Relaxed structures: CaPd3S4

One point defect at a time was put into CaPd3S4: Ca vacancy; Pd vacancy. The perfect cell has 32 atoms. Its lattice was held, and the atoms relaxed.

CaPd3S4 (Pm-3n), relaxed in r2SCAN (our DFT code):
{"group": "Pm-3n", "cell": {"a": 6.662}, "sites": [["Ca", "2a", 0, 0, 0], ["Pd", "6c", 0, 0.5, 0.25], ["S", "8e", 0.25, 0.25, 0.25]]}

CaPd3S4 (Pm-3n), relaxed in PBEsol (our DFT code):
{"group": "Pm-3n", "cell": {"a": 6.591}, "sites": [["Ca", "2a", 0, 0, 0], ["Pd", "6c", 0, 0.5, 0.25], ["S", "8e", 0.25, 0.25, 0.25]]}

CaPd3S4 (Pm-3n), relaxed in r2SCAN-L (VASP):
{"group": "Pm-3n", "cell": {"a": 6.685}, "sites": [["Ca", "2a", 0, 0, 0], ["Pd", "6c", 0, 0.5, 0.25], ["S", "8e", 0.25, 0.25, 0.25]]}

A neutral Ca vacancy in CaPd3S4 (Pm-3n), 32-atom cell, spin-polarized, relaxed in r2SCAN (our DFT code):
{"group": "Fm-3", "cell": {"a": 13.324}, "sites": [["Ca", "4b", 0, 0, 0.5], ["Ca", "8c", 0.25, 0.25, 0.25], ["Pd", "48h", 0, 0.247, 0.1202], ["S", "32f", 0.1246, 0.1246, 0.3754], ["S", "32f", 0.1254, 0.1254, 0.1254]]}

A neutral Ca vacancy in CaPd3S4 (Pm-3n), 32-atom cell, spin-polarized, relaxed in PBEsol (our DFT code):
{"group": "Fm-3", "cell": {"a": 13.182}, "sites": [["Ca", "4b", 0, 0, 0.5], ["Ca", "8c", 0.25, 0.25, 0.25], ["Pd", "48h", 0, 0.2474, 0.1189], ["S", "32f", 0.1247, 0.1247, 0.3753], ["S", "32f", 0.1252, 0.1252, 0.1252]]}

A neutral Ca vacancy in CaPd3S4 (Pm-3n), 32-atom cell, spin-polarized, relaxed in r2SCAN-L (VASP):
{"group": "Fm-3", "cell": {"a": 13.371}, "sites": [["Ca", "4b", 0, 0, 0.5], ["Ca", "8c", 0.25, 0.25, 0.25], ["Pd", "48h", 0, 0.2471, 0.1201], ["S", "32f", 0.1246, 0.1246, 0.3754], ["S", "32f", 0.1258, 0.1258, 0.1258]]}

A neutral Pd vacancy in CaPd3S4 (Pm-3n), 32-atom cell, relaxed in r2SCAN (our DFT code):
{"group": "I-42m", "cell": {"a": 9.421, "c": 13.324}, "sites": [["Ca", "8i", 0.2459, 0.2459, 0.1233], ["Pd", "2b", 0, 0, 0.5], ["Pd", "4e", 0, 0, 0.252], ["Pd", "16j", 0.1216, 0.3768, 0.8757], ["S", "8f", 0, 0.2526, 0], ["S", "8g", 0, 0.251, 0.5], ["S", "16j", 0.0016, 0.2496, 0.7491]]}

A neutral Pd vacancy in CaPd3S4 (Pm-3n), 32-atom cell, relaxed in PBEsol (our DFT code):
{"group": "I-42m", "cell": {"a": 9.321, "c": 13.182}, "sites": [["Ca", "8i", 0.2462, 0.2462, 0.1233], ["Pd", "2b", 0, 0, 0.5], ["Pd", "4e", 0, 0, 0.254], ["Pd", "16j", 0.1211, 0.3762, 0.8756], ["S", "8f", 0, 0.2497, 0], ["S", "8g", 0, 0.2515, 0.5], ["S", "16j", 0.0013, 0.2497, 0.7485]]}

A neutral Pd vacancy in CaPd3S4 (Pm-3n), 32-atom cell, relaxed in r2SCAN-L (VASP):
{"group": "I-42m", "cell": {"a": 9.455, "c": 13.371}, "sites": [["Ca", "8i", 0.2459, 0.2459, 0.1234], ["Pd", "2b", 0, 0, 0.5], ["Pd", "4e", 0, 0, 0.252], ["Pd", "16j", 0.1214, 0.3763, 0.8759], ["S", "8f", 0, 0.2509, 0], ["S", "8g", 0, 0.2512, 0.5], ["S", "16j", 0.0016, 0.2496, 0.7489]]}
